Relaxed structures: Rb2CoF4

Films of Rb2CoF4 with (001) faces were cut to different thicknesses. Each has the bulk's composition, and bare surfaces. The in-plane lattice was held at the bulk's, and all atoms relaxed.

The (001) surface of Rb2CoF4 (I4/mmm), 6.8 Å film, spin-polarized, relaxed in r2SCAN (VASP):
7
Lattice="4.1298 0 0 0 4.1298 0 0 0 17.0449" pbc="T T F"
Rb 0 0 6.541
F 2.065 2.065 6.527
F 2.065 0 8.522
F 0 2.065 8.522
Co 2.065 2.065 8.522
Rb 0 0 10.504
F 2.065 2.065 10.518

The (001) surface of Rb2CoF4 (I4/mmm), 6.8 Å film, spin-polarized, relaxed in PBEsol (GPAW):
7
Lattice="4.0941 0 0 0 4.0941 0 0 0 17.0449" pbc="T T F"
Rb 0 0 6.533
F 2.047 2.047 6.506
F 2.047 0 8.522
F 0 2.047 8.522
Co 2.047 2.047 8.522
Rb 0 0 10.512
F 2.047 2.047 10.539

The (001) surface of Rb2CoF4 (I4/mmm), 13.7 Å film, spin-polarized, relaxed in r2SCAN (VASP):
14
Lattice="4.1298 0 0 0 4.1298 0 0 0 23.8749" pbc="T T F"
Rb 0 0 6.543
F 2.065 2.065 6.525
F 2.065 0 8.519
F 0 2.065 8.519
Co 2.065 2.065 8.518
Rb 0 0 10.51
F 2.065 2.065 10.527
F 0 0 13.348
Rb 2.065 2.065 13.365
Co 0 0 15.357
F 2.065 0 15.356
F 0 2.065 15.356
F 0 0 17.349
Rb 2.065 2.065 17.332

The (001) surface of Rb2CoF4 (I4/mmm), 13.7 Å film, spin-polarized, relaxed in PBEsol (GPAW):
14
Lattice="4.0941 0 0 0 4.0941 0 0 0 23.8749" pbc="T T F"
Rb 0 0 6.518
F 2.047 2.047 6.489
F 2.047 0 8.503
F 0 2.047 8.503
Co 2.047 2.047 8.503
Rb 0 0 10.505
F 2.047 2.047 10.536
F 0 0 13.339
Rb 2.047 2.047 13.369
Co 0 0 15.372
F 2.047 0 15.372
F 0 2.047 15.372
F 0 0 17.386
Rb 2.047 2.047 17.357

The (001) surface of Rb2CoF4 (I4/mmm), 20.5 Å film, spin-polarized, relaxed in r2SCAN (VASP):
21
Lattice="4.1298 0 0 0 4.1298 0 0 0 30.705" pbc="T T F"
Rb 0 0 6.516
F 2.065 2.065 6.505
F 2.065 0 8.497
F 0 2.065 8.497
Co 2.065 2.065 8.501
Rb 0 0 10.49
F 2.065 2.065 10.507
F 0 0 13.342
Rb 2.065 2.065 13.361
Co 0 0 15.352
F 2.065 0 15.352
F 0 2.065 15.352
Rb 2.065 2.065 17.344
F 0 0 17.363
Rb 0 0 20.215
F 2.065 2.065 20.198
F 2.065 0 22.208
F 0 2.065 22.208
Co 2.065 2.065 22.204
Rb 0 0 24.189
F 2.065 2.065 24.2

The (001) surface of Rb2CoF4 (I4/mmm), 20.5 Å film, spin-polarized, relaxed in PBEsol (GPAW):
21
Lattice="4.0941 0 0 0 4.0941 0 0 0 30.705" pbc="T T F"
Rb 0 0 6.502
F 2.047 2.047 6.472
F 2.047 0 8.486
F 0 2.047 8.486
Co 2.047 2.047 8.486
Rb 0 0 10.491
F 2.047 2.047 10.518
F 0 0 13.319
Rb 2.047 2.047 13.356
Co 0 0 15.352
F 2.047 0 15.352
F 0 2.047 15.352
Rb 2.047 2.047 17.349
F 0 0 17.386
Rb 0 0 20.214
F 2.047 2.047 20.187
F 2.047 0 22.219
F 0 2.047 22.219
Co 2.047 2.047 22.219
Rb 0 0 24.203
F 2.047 2.047 24.233
